Relaxed structures: LiW2O4

Hydrostatic pressure was applied to LiW2O4. The atoms and the lattice relaxed at each pressure.

LiW2O4 (Fd-3m), at 3 GPa, relaxed in PBEsol (VASP):
{"group": "Fd-3m", "origin": 2, "cell": {"a": 8.259}, "sites": [["Li", "8a", 0.125, 0.125, 0.125], ["O", "32e", 0.0015, 0.0015, 0.2485], ["W", "16d", 0, 0, 0.5]]}

LiW2O4 (Fd-3m), at 6 GPa, relaxed in PBEsol (VASP):
{"group": "Fd-3m", "origin": 2, "cell": {"a": 8.22}, "sites": [["Li", "8a", 0.125, 0.125, 0.125], ["O", "32e", 0.002, 0.002, 0.248], ["W", "16d", 0, 0, 0.5]]}

LiW2O4 (Fd-3m), at 9 GPa, relaxed in PBEsol (VASP):
{"group": "Fd-3m", "origin": 2, "cell": {"a": 8.184}, "sites": [["Li", "8a", 0.125, 0.125, 0.125], ["O", "32e", 0.0024, 0.0024, 0.2476], ["W", "16d", 0, 0, 0.5]]}
